Relaxed structures: La4BiAs2

One point defect at a time was put into La4BiAs2: As interstitial; Ne interstitial. The perfect cell has 28 atoms. Its lattice was held, and the atoms relaxed.

A neutral As interstitial in La4BiAs2 (P21/m), 28-atom cell, relaxed in r2SCAN:
29
Lattice="2.2194 7.1858 0 -8.8777 0 0 4.4388 0 14.5953" pbc="T T T"
La -0.034 0.177 0.128
As -4.504 5.374 0.903
As -0.055 5.477 0.858
La -2.139 3.547 1.658
La -6.845 3.569 1.663
Bi -4.501 1.734 2.691
Bi -0.048 1.503 3.544
La -4.328 6.412 3.759
La -0.221 6.438 3.772
As -4.498 0.973 5.231
La -2.342 3.092 5.598
La 2.226 3.092 5.602
As -0.042 5.021 6.45
As -4.511 5.034 6.463
La 2.156 6.95 7.456
La -2.273 6.829 7.667
As -2.244 1.789 8.272
As 2.129 1.777 8.262
La -4.514 3.693 9.107
La -0.041 3.689 9.061
Bi 2.145 5.605 10.875
La -2.3 0.831 11.048
La 2.182 0.802 11.041
Bi -2.262 5.553 10.966
La -0.041 3.905 12.932
La 4.359 3.928 12.88
As 2.176 2.033 13.72
As -2.297 2.073 13.732
La -0.086 0.055 14.485

A neutral As interstitial in La4BiAs2 (P21/m), 28-atom cell, relaxed in PBEsol:
29
Lattice="2.1861 7.1062 0 -8.7438 -0.0002 0 4.3719 0.0001 14.2971" pbc="T T T"
La -0.026 0.157 0.087
As -0.058 5.423 0.835
As -4.427 5.301 0.898
La -2.097 3.506 1.647
La -6.747 3.543 1.666
Bi -4.434 1.681 2.61
Bi -0.047 1.463 3.459
La -4.268 6.347 3.691
La -0.214 6.375 3.689
As -4.434 0.956 5.144
La -2.306 3.054 5.469
La 2.189 3.065 5.461
As -4.439 4.971 6.332
As -0.047 4.955 6.309
La 2.124 6.881 7.287
La -2.238 6.728 7.541
As -2.219 1.771 8.093
As 2.108 1.768 8.077
La -4.44 3.657 8.944
La -0.044 3.653 8.894
Bi 2.113 5.565 10.646
La -2.258 0.827 10.83
La 2.143 0.799 10.812
Bi -2.227 5.524 10.785
La 4.29 3.887 12.61
La -0.037 3.867 12.658
As 2.136 2.015 13.456
As -2.257 2.067 13.472
La -0.091 0.031 14.137

A neutral Ne interstitial in La4BiAs2 (P21/m), 28-atom cell, relaxed in r2SCAN:
29
Lattice="2.2194 7.1858 0 -8.8777 0 0 4.4388 0 14.5953" pbc="T T T"
As -4.507 5.23 0.758
As -0.085 5.278 0.862
La -6.72 3.345 1.632
La -2.31 3.331 1.626
Bi -4.515 1.565 3.541
La -4.516 6.349 3.509
Bi -0.076 1.565 3.561
La -0.077 6.349 3.598
La -2.281 3.342 5.474
La 2.129 3.327 5.479
As -4.524 5.274 6.244
As -0.068 5.226 6.348
La -0.068 0.026 7.163
La -2.305 7.174 7.157
As -2.335 1.928 8.104
As 2.182 1.957 8.11
La -4.481 3.937 8.79
La -0.111 3.799 8.929
Bi 2.162 5.437 10.847
Bi -2.309 5.693 10.848
La -2.085 0.732 10.851
La 1.929 0.765 10.851
Ne -4.515 2.092 10.852
La -0.111 3.802 12.772
La 4.397 3.941 12.911
As -2.335 1.932 13.597
As 2.182 1.961 13.591
La -0.068 0.031 14.544
La 6.573 7.18 14.55

A neutral Ne interstitial in La4BiAs2 (P21/m), 28-atom cell, relaxed in PBEsol:
29
Lattice="2.1861 7.1062 0 -8.7438 -0.0002 0 4.3719 0.0001 14.2971" pbc="T T T"
As -4.443 5.158 0.729
As -0.079 5.22 0.855
La -6.623 3.307 1.619
La -2.271 3.298 1.613
La -4.448 6.285 3.421
Bi -4.447 1.523 3.467
Bi -0.075 1.523 3.487
La -0.076 6.285 3.542
La -2.251 3.301 5.342
La 2.101 3.292 5.348
As -4.451 5.214 6.105
As -0.071 5.151 6.231
La -0.066 0.015 7.024
La -2.272 7.099 7.021
As -2.29 1.913 7.93
As 2.138 1.946 7.939
La -4.412 3.894 8.623
La -0.111 3.764 8.77
La -2.055 0.718 10.63
La 1.901 0.75 10.63
Ne -4.446 2.055 10.632
Bi 2.131 5.391 10.623
Bi -2.275 5.655 10.624
La -0.11 3.77 12.487
La 4.332 3.902 12.634
As -2.29 1.92 13.327
As 2.138 1.953 13.318
La -0.066 0.024 14.241
La 4.286 0.002 14.244
